Relaxed structures: Mg4SeTe3

Biaxial strain was applied to Mg4SeTe3 in the (001) plane. Positive strain is tensile. The atoms and the rest of the lattice relaxed, so that the only stress is the imposed one.

Mg4SeTe3 (I-42m), -1.6% biaxial strain in the (001) plane, relaxed in r2SCAN (our DFT code):
{"group": "I-42m", "cell": {"a": 6.237, "c": 12.908}, "sites": [["Mg", "8i", 0.2362, 0.2362, 0.3803], ["Se", "2b", 0, 0, 0.5], ["Te", "2a", 0, 0, 0], ["Te", "4d", 0, 0.5, 0.25]]}

Mg4SeTe3 (I-42m), -1.6% biaxial strain in the (001) plane, relaxed in PBEsol (VASP):
{"group": "I-42m", "cell": {"a": 6.216, "c": 12.872}, "sites": [["Mg", "8i", 0.2362, 0.2362, 0.3803], ["Se", "2b", 0, 0, 0.5], ["Te", "2a", 0, 0, 0], ["Te", "4d", 0, 0.5, 0.25]]}

Mg4SeTe3 (I-42m), -1.6% biaxial strain in the (001) plane, relaxed in LDA (GPAW):
{"group": "I-42m", "cell": {"a": 6.143, "c": 12.722}, "sites": [["Mg", "8i", 0.2363, 0.2363, 0.3803], ["Se", "2b", 0, 0, 0.5], ["Te", "2a", 0, 0, 0], ["Te", "4d", 0, 0.5, 0.25]]}

Mg4SeTe3 (I-42m), -0.8% biaxial strain in the (001) plane, relaxed in r2SCAN (our DFT code):
{"group": "I-42m", "cell": {"a": 6.288, "c": 12.778}, "sites": [["Mg", "8i", 0.2363, 0.2363, 0.3804], ["Se", "2b", 0, 0, 0.5], ["Te", "2a", 0, 0, 0], ["Te", "4d", 0, 0.5, 0.25]]}

Mg4SeTe3 (I-42m), -0.8% biaxial strain in the (001) plane, relaxed in PBEsol (VASP):
{"group": "I-42m", "cell": {"a": 6.267, "c": 12.736}, "sites": [["Mg", "8i", 0.2363, 0.2363, 0.3804], ["Se", "2b", 0, 0, 0.5], ["Te", "2a", 0, 0, 0], ["Te", "4d", 0, 0.5, 0.25]]}

Mg4SeTe3 (I-42m), -0.8% biaxial strain in the (001) plane, relaxed in LDA (GPAW):
{"group": "I-42m", "cell": {"a": 6.193, "c": 12.586}, "sites": [["Mg", "8i", 0.2364, 0.2364, 0.3803], ["Se", "2b", 0, 0, 0.5], ["Te", "2a", 0, 0, 0], ["Te", "4d", 0, 0.5, 0.25]]}

Mg4SeTe3 (I-42m), +0.8% biaxial strain in the (001) plane, relaxed in r2SCAN (our DFT code):
{"group": "I-42m", "cell": {"a": 6.389, "c": 12.506}, "sites": [["Mg", "8i", 0.2365, 0.2365, 0.3806], ["Se", "2b", 0, 0, 0.5], ["Te", "2a", 0, 0, 0], ["Te", "4d", 0, 0.5, 0.25]]}

Mg4SeTe3 (I-42m), +0.8% biaxial strain in the (001) plane, relaxed in PBEsol (VASP):
{"group": "I-42m", "cell": {"a": 6.368, "c": 12.45}, "sites": [["Mg", "8i", 0.2365, 0.2365, 0.3806], ["Se", "2b", 0, 0, 0.5], ["Te", "2a", 0, 0, 0], ["Te", "4d", 0, 0.5, 0.25]]}

Mg4SeTe3 (I-42m), +0.8% biaxial strain in the (001) plane, relaxed in LDA (GPAW):
{"group": "I-42m", "cell": {"a": 6.293, "c": 12.301}, "sites": [["Mg", "8i", 0.2366, 0.2366, 0.3806], ["Se", "2b", 0, 0, 0.5], ["Te", "2a", 0, 0, 0], ["Te", "4d", 0, 0.5, 0.25]]}

Mg4SeTe3 (I-42m), +1.6% biaxial strain in the (001) plane, relaxed in r2SCAN (our DFT code):
{"group": "I-42m", "cell": {"a": 6.44, "c": 12.365}, "sites": [["Mg", "8i", 0.2366, 0.2366, 0.3807], ["Se", "2b", 0, 0, 0.5], ["Te", "2a", 0, 0, 0], ["Te", "4d", 0, 0.5, 0.25]]}

Mg4SeTe3 (I-42m), +1.6% biaxial strain in the (001) plane, relaxed in PBEsol (VASP):
{"group": "I-42m", "cell": {"a": 6.419, "c": 12.301}, "sites": [["Mg", "8i", 0.2366, 0.2366, 0.3807], ["Se", "2b", 0, 0, 0.5], ["Te", "2a", 0, 0, 0], ["Te", "4d", 0, 0.5, 0.25]]}

Mg4SeTe3 (I-42m), +1.6% biaxial strain in the (001) plane, relaxed in LDA (GPAW):
{"group": "I-42m", "cell": {"a": 6.343, "c": 12.152}, "sites": [["Mg", "8i", 0.2367, 0.2367, 0.3807], ["Se", "2b", 0, 0, 0.5], ["Te", "2a", 0, 0, 0], ["Te", "4d", 0, 0.5, 0.25]]}

Mg4SeTe3 (I-42m), +1.6% biaxial strain in the (001) plane, other dimensions held, relaxed in r2SCAN (our DFT code):
{"group": "I-42m", "cell": {"a": 6.44, "c": 12.644}, "sites": [["Mg", "8i", 0.2366, 0.2366, 0.3805], ["Se", "2b", 0, 0, 0.5], ["Te", "2a", 0, 0, 0], ["Te", "4d", 0, 0.5, 0.25]]}

Mg4SeTe3 (I-42m), +1.6% biaxial strain in the (001) plane, other dimensions held, relaxed in PBEsol (VASP):
{"group": "I-42m", "cell": {"a": 6.419, "c": 12.595}, "sites": [["Mg", "8i", 0.2366, 0.2366, 0.3805], ["Se", "2b", 0, 0, 0.5], ["Te", "2a", 0, 0, 0], ["Te", "4d", 0, 0.5, 0.25]]}

Mg4SeTe3 (I-42m), +1.6% biaxial strain in the (001) plane, other dimensions held, relaxed in LDA (GPAW):
{"group": "I-42m", "cell": {"a": 6.343, "c": 12.447}, "sites": [["Mg", "8i", 0.2367, 0.2367, 0.3804], ["Se", "2b", 0, 0, 0.5], ["Te", "2a", 0, 0, 0], ["Te", "4d", 0, 0.5, 0.25]]}
